Computed properties of NaZn4Bi2 (R-3m)

NaZn4Bi2 was built from NaAg4Sb2 (R-3m; itself made from NaCu4Sb2 by substitution) by replacing Sb by Bi, then replacing Ag by Zn.

Structure relaxed by PBEsol in the program GPAW. Relaxed separately: the machine-learned potential MACE-MPA-0.

Computing times, on virtual CPUs of a shared server
Method | k-points | One run
PBEsol (GPAW) | 9×9×9 | 2.8 min on 8 CPUs
MACE-MPA-0 | n/a | under 1 s on 1 CPU
One run is the wall time to compute the 7-atom cell from scratch, at fixed geometry with those k-points, plus any analysis of its bands, orbitals and charges, which differs between methods.

A machine-learned potential finds that this structure, once disturbed, distorts and gains at least 10 meV per atom. The density of states is a broadened average over interpolated bands, and can be 20% or more from the value at the Fermi level itself.

The crystal is trigonal (R-3m). Its primitive cell in POSCAR format:
NaZn4Bi2
1.0
-4.1722 -2.4088 0
4.1722 -2.4088 0
1.3907 2.4088 7.8442
Na Zn Bi
1 4 2
Direct
0 0 0
0.7304 0.8652 0.5955
0.2696 0.1348 0.4045
0.1052 0.5526 0.6578
0.8948 0.4474 0.3422
0.4913 0.7457 0.237
0.5087 0.2543 0.763

At 0 K, MACE-MPA-0 finds almost no stiffness against one strain. In PBEsol it is unstable against its elements.

Property | PBEsol | MACE-MPA-0
Formation energy (eV/atom) | 0.085 | 0.046
Volume per atom (Å³) | 22.52 | 24.67
Density of states at E_F (states/eV per atom) | 0.28 | n/a

It has no band gap in PBEsol, and the states at the Fermi level are mainly Zn s, Bi p and Zn p.